Computed properties of NbWGa (I4mm)

NbWGa was built from Nb2Sn (I4/mmm) by replacing Sn by Ga, then replacing 50% of the Nb by Ta in an ordered pattern, then replacing Ta by W.

How was it computed?
r2SCAN: meta-GGA DFT (VASP), gave the structure
PBEsol: plane-wave DFT (GPAW), relaxed for itself
PBEsol+SOC: plane-wave DFT (VASP), at the r2SCAN geometry

Computing times, on virtual CPUs of a shared AMD EPYC server
Method | k-points | One run
r2SCAN (VASP) | 11×11×11 | not given
PBEsol (GPAW) | 11×11×11 | 4.3 min on 2 CPUs
PBEsol+SOC (VASP) | 11×11×11 | not given
r2SCAN+rVV10 (VASP) | 11×11×11 | not given
RPA@r2SCAN (VASP) | n/a | not given
PBEsol+DMFT (w2dynamics) | 12×12×12 | not given
One run is the wall time to compute the 3-atom cell from scratch, at fixed geometry with those k-points, plus any analysis of its bands, orbitals and charges, which differs between methods. The RPA's time for a cell covers about twenty starts of its program, on the primitive cell and several k-meshes, which count as one run. DMFT's k-points and times are for primitive cells, which can have fewer atoms, and one run covers its bands and all the iterations of its loop.

Optical values are for the mean permittivity over polarisations, from direct transitions, broadened by 0.1 eV or more, and lack excitons, local fields and phonons. They have a k-mesh of their own (26×26×26), which can leave them a few per cent off. Free electrons have Gaussian fillings of 0.2 eV here, and an assumed damping of 0.1 eV. In tests on known metals, the reflectance of orange or red light was typically 5 points off, but up to 30 in coloured ones such as copper and gold. In tests on known crystals, the index and extinction at 193 nm were typically 0.1 off, and at times 0.6. The density of states is a broadened average over interpolated bands, and can be 20% or more from the value at the Fermi level itself.

Where are the atoms?
The crystal is tetragonal (I4mm). Its primitive cell in POSCAR format:
NbWGa
1.0
0 3.3734 0
3.3734 0 0
-1.6867 -1.6867 -4.2965
W Nb Ga
1 1 1
Direct
0.6679 0.6679 0.3359
0.3292 0.3292 0.6584
0.0028 0.0028 0.0057

What does the calculation predict?
Property | r2SCAN | PBEsol | PBEsol+SOC
Formation energy (eV/atom) | −0.088 | −0.076 | n/a
Volume per atom (Å³) | 16.30 | 16.04 | n/a
Reflectance at 589 nm (%) | 51.3 | 50.1 | n/a
Refractive index at 589 nm | 3.93 | 3.95 | n/a
Extinction coefficient at 193 nm | 2.90 | 3.00 | n/a
Density of states within 0.4 eV of E_F (states/eV per atom) | 0.40 | 0.49 | 0.50

It has no band gap in r2SCAN, and the states at the Fermi level are mainly W d and Nb d. Dynamical mean-field theory (PBEsol+DMFT in w2dynamics; U = 3 eV and J = 0.48 eV on Nb d) describes the paramagnet at 600 K. Such results depend on U and J. The paramagnet is a Fermi liquid. It has a mass enhancement of 1.0 and no large unscreened d moment.

What is known of its stability?
At 0 K, the machine-learned potential PET-OMat-S finds no imaginary vibration in a supercell of 24 atoms. The RPA's numerical error is about 5 meV per atom in a crystal with a clear gap and 15 in one without, or at times three times that, so it doesn't resolve smaller differences. In RPA@r2SCAN (VASP), at the r2SCAN geometry, this crystal's formation energy from the elements is −0.084 eV/atom.